Sc4BiS3 (Pmmm)

This crystal was built from Sc4BiSe3 (Pmmm) by replacing Se by S.

We optimised the atoms and lattice with plane-wave r2SCAN in VASP, keeping the symmetry. For comparison we relaxed it with PBEsol (VASP) and the machine-learned potential MACE-MPA-0.

Computing times, on virtual CPUs of a shared AMD EPYC server
Method | k-points | One run
r2SCAN (VASP) | 10×7×5 | not given
r2SCAN (GPAW) | 10×7×5 | 4.8 min on 8 CPUs
PBEsol (VASP) | 10×7×5 | not given
MACE-MPA-0 | n/a | under 1 s on 1 CPU
One run is the wall time to compute the 8-atom cell from scratch, at fixed geometry with those k-points, plus any analysis of its bands, orbitals and charges, which differs between methods.

The formation energy's elemental references include the S8 molecule. The density of states is a broadened average over interpolated bands, and can be 20% or more from the value at the Fermi level itself.

data_Sc4BiS3
_symmetry_space_group_name_H-M 'Pmmm'
_symmetry_Int_Tables_number 47
_cell_length_a 3.801
_cell_length_b 5.492
_cell_length_c 7.741
_cell_angle_alpha 90
_cell_angle_beta 90
_cell_angle_gamma 90
loop_
_atom_site_label
_atom_site_fract_x
_atom_site_fract_y
_atom_site_fract_z
Sc1 0 0.5 0
Sc2 0 0.5 0.5
Sc3 0.5 0 0.2828
S1 0 0 0.5
S2 0.5 0.5 0.2553
Bi1 0 0 0

Formation energy (eV/atom): r2SCAN gives −1.683, PBEsol gives −1.565, MACE-MPA-0 gives −1.457
Volume per atom (Å³): r2SCAN gives 20.20, PBEsol gives 19.45, MACE-MPA-0 gives 20.18
Bulk modulus (GPa): MACE-MPA-0 gives 77
Density of states at E_F (states/eV per atom): r2SCAN gives 0.50, PBEsol gives 0.49

It has no band gap in r2SCAN, and the states at the Fermi level are mainly Sc d.

At 0 K, MACE-MPA-0 finds a vibration that is very soft or unstable.